Relaxed structures: Si2GeSn

Films of Si2GeSn with (11-20) faces were cut to different thicknesses. Hydrogen caps every broken bond. Indices refer to the conventional cell of the ordered crystal (R3m). On the cubic axes of the simpler crystal in which Ge and Sn aren't told apart, (11-20) is of the type {110}. The in-plane lattice was held at the bulk's, and all atoms relaxed.

The (11-20) surface of Si2GeSn (R3m), 8.2 Å film, hydrogen-capped, relaxed in PBEsol (VASP):
24
Lattice="7.0851 0.002 0 -2.3493 6.6616 0 0 0 21.9369" pbc="T T F"
H -1.883 6.559 6.409
H -0.661 2.658 6.611
H 2.739 2.881 6.824
H 2.042 6.333 6.846
Si 5.799 3.288 7.83
Sn -1.165 5.844 7.809
Si 3.601 0.064 8.07
Ge 3.567 2.474 8.072
Sn 0 2.512 9.922
Si 4.652 6.614 9.912
Si 2.448 3.377 9.995
Ge 2.385 5.821 9.989
Si 3.622 0.046 11.942
Ge 3.56 2.49 11.948
Si 5.827 3.283 12.025
Sn -1.175 5.843 12.014
Si 2.426 3.395 13.867
Ge 2.392 5.805 13.865
Sn 0.01 2.513 14.128
Si 4.625 6.619 14.107
H 3.217 3.002 15.09
H 1.565 6.212 15.113
H -1.835 5.989 15.326
H -0.708 3.228 15.528
